Relaxed structures: TiTa2W3

In TiTa2W3, every Ti atom was replaced by V, Nb or Mo. Each began in the structure of TiTa2W3, and the atoms and the lattice relaxed within its symmetry.

NbTa2W3 (P4/mmm), relaxed in PBEsol:
{"group": "P4/mmm", "cell": {"a": 3.207, "c": 9.624}, "sites": [["Nb", "1a", 0, 0, 0], ["Ta", "2g", 0, 0, 0.3334], ["W", "1d", 0.5, 0.5, 0.5], ["W", "2h", 0.5, 0.5, 0.1662]]}

NbTa2W3 (P4/mmm), relaxed in r2SCAN+SOC:
{"group": "P4/mmm", "cell": {"a": 3.227, "c": 9.678}, "sites": [["Nb", "1a", 0, 0, 0], ["Ta", "2g", 0, 0, 0.3336], ["W", "1d", 0.5, 0.5, 0.5], ["W", "2h", 0.5, 0.5, 0.1664]]}

MoTa2W3 (P4/mmm), relaxed in PBEsol:
{"group": "P4/mmm", "cell": {"a": 3.182, "c": 9.579}, "sites": [["Mo", "1a", 0, 0, 0], ["Ta", "2g", 0, 0, 0.3322], ["W", "1d", 0.5, 0.5, 0.5], ["W", "2h", 0.5, 0.5, 0.1614]]}

MoTa2W3 (P4/mmm), relaxed in r2SCAN+SOC:
{"group": "P4/mmm", "cell": {"a": 3.199, "c": 9.636}, "sites": [["Mo", "1a", 0, 0, 0], ["Ta", "2g", 0, 0, 0.3323], ["W", "1d", 0.5, 0.5, 0.5], ["W", "2h", 0.5, 0.5, 0.1612]]}

VTa2W3 (P4/mmm), held on the lattice of TiTa2W3, relaxed in r2SCAN:
{"group": "P4/mmm", "cell": {"a": 3.215, "c": 9.592}, "sites": [["Ta", "2g", 0, 0, 0.3296], ["V", "1a", 0, 0, 0], ["W", "1d", 0.5, 0.5, 0.5], ["W", "2h", 0.5, 0.5, 0.1567]]}

VTa2W3 (P4/mmm), held on the lattice of TiTa2W3, relaxed in PBEsol:
{"group": "P4/mmm", "cell": {"a": 3.191, "c": 9.549}, "sites": [["Ta", "2g", 0, 0, 0.3295], ["V", "1a", 0, 0, 0], ["W", "1d", 0.5, 0.5, 0.5], ["W", "2h", 0.5, 0.5, 0.1569]]}

VTa2W3 (P4/mmm), held on the lattice of TiTa2W3, relaxed in r2SCAN+SOC:
{"group": "P4/mmm", "cell": {"a": 3.216, "c": 9.586}, "sites": [["Ta", "2g", 0, 0, 0.3296], ["V", "1a", 0, 0, 0], ["W", "1d", 0.5, 0.5, 0.5], ["W", "2h", 0.5, 0.5, 0.1565]]}
